Relaxed structures: MoSTe

In a sheet of MoSTe, one Te atom in 12 was replaced by Br or Bi. All runs used one cell of 36 atoms, in which the atoms and the in-plane lattice relaxed.

A sheet of MoSTe, relaxed in PBEsol (VASP):
36
Lattice="0 11.4801 0 -9.942 -5.74 0 0 0 16.3872" pbc="T T F"
Te -6.628 -3.827 6.511
Te -8.285 -0.957 6.511
Te -4.971 -0.957 6.511
Te -1.657 -0.957 6.511
Te -6.628 1.913 6.511
Te -3.314 1.913 6.511
Te 0 1.913 6.511
Te -8.285 4.783 6.511
Te -4.971 4.783 6.511
Te -1.657 4.783 6.511
Te -3.314 7.653 6.511
Te 0 7.653 6.511
Mo -8.285 -2.87 8.411
Mo -4.971 -2.87 8.411
Mo -6.628 0 8.411
Mo -3.314 0 8.411
Mo 0 0 8.411
Mo -8.285 2.87 8.411
Mo -4.971 2.87 8.411
Mo -1.657 2.87 8.411
Mo -6.628 5.74 8.411
Mo -3.314 5.74 8.411
Mo 0 5.74 8.411
Mo -1.657 8.61 8.411
S -6.628 -3.827 9.88
S -8.285 -0.957 9.88
S -4.971 -0.957 9.88
S -1.657 -0.957 9.88
S -6.628 1.913 9.88
S -3.314 1.913 9.88
S 0 1.913 9.88
S -8.285 4.783 9.88
S -4.971 4.783 9.88
S -1.657 4.783 9.88
S -3.314 7.653 9.88
S 0 7.653 9.88

Br substituting for Te in a sheet of MoSTe, 1 in 12, spin-polarized, relaxed in PBEsol (VASP):
36
Lattice="0 11.4371 0 -9.9048 -5.7185 0 0 0 16.3872" pbc="T T F"
Te -6.617 -3.813 6.493
Te -8.261 -0.965 6.493
Te -4.94 -0.946 6.502
Te -1.644 -0.941 6.493
Te -6.603 1.906 6.493
Te -3.288 1.906 6.493
Te -8.26 4.778 6.493
Te -4.965 4.773 6.502
Te -1.644 4.754 6.493
Te -3.302 7.625 6.493
Te 0 7.61 6.502
Br 0 1.906 6.651
Mo -8.269 -2.868 8.419
Mo -4.957 -2.859 8.404
Mo -6.606 -0.004 8.404
Mo -3.28 0.013 8.414
Mo 0 0.017 8.419
Mo -8.256 2.863 8.404
Mo -4.948 2.859 8.404
Mo -1.636 2.851 8.419
Mo -6.625 5.731 8.414
Mo -3.299 5.715 8.404
Mo 0 5.693 8.414
Mo -1.649 8.582 8.404
S -6.61 -3.794 9.886
S -8.242 -0.968 9.886
S -4.944 -0.948 9.871
S -6.603 1.906 9.874
S -3.295 1.924 9.886
S 0 1.906 9.913
S -8.273 4.762 9.886
S -4.961 4.77 9.871
S -1.663 4.75 9.886
S -3.302 7.625 9.874
S 0 7.615 9.871
S -1.632 10.481 9.886

Bi substituting for Te in a sheet of MoSTe, 1 in 12, spin-polarized, relaxed in PBEsol (VASP):
36
Lattice="0 11.5035 0 -9.9623 -5.7517 0 0 0 16.3872" pbc="T T F"
Bi 0 1.917 6.29
Te -6.655 -3.836 6.521
Te -8.31 -0.969 6.521
Te -4.986 -0.962 6.523
Te -1.655 -0.947 6.521
Te -6.642 1.917 6.522
Te -3.308 1.916 6.521
Te -8.307 4.805 6.521
Te -4.976 4.79 6.523
Te -1.653 4.782 6.521
Te -3.321 7.669 6.522
Te 0 7.675 6.523
Mo -8.311 -2.881 8.43
Mo -4.983 -2.877 8.423
Mo -6.644 -0.001 8.423
Mo -3.327 -0.003 8.42
Mo 0 0.01 8.43
Mo -8.302 2.878 8.423
Mo -4.979 2.874 8.423
Mo -1.651 2.871 8.43
Mo -6.635 5.748 8.42
Mo -3.318 5.751 8.423
Mo 0 5.759 8.42
Mo -1.661 8.63 8.423
S -8.306 -0.959 9.874
S -4.986 -0.962 9.877
S -1.662 -0.955 9.874
S -6.642 1.917 9.878
S -3.318 1.914 9.874
S 0 1.917 9.867
S -8.301 4.797 9.874
S -4.976 4.79 9.877
S -1.657 4.792 9.874
S -6.644 7.666 9.874
S -3.321 7.669 9.878
S 0 7.675 9.877
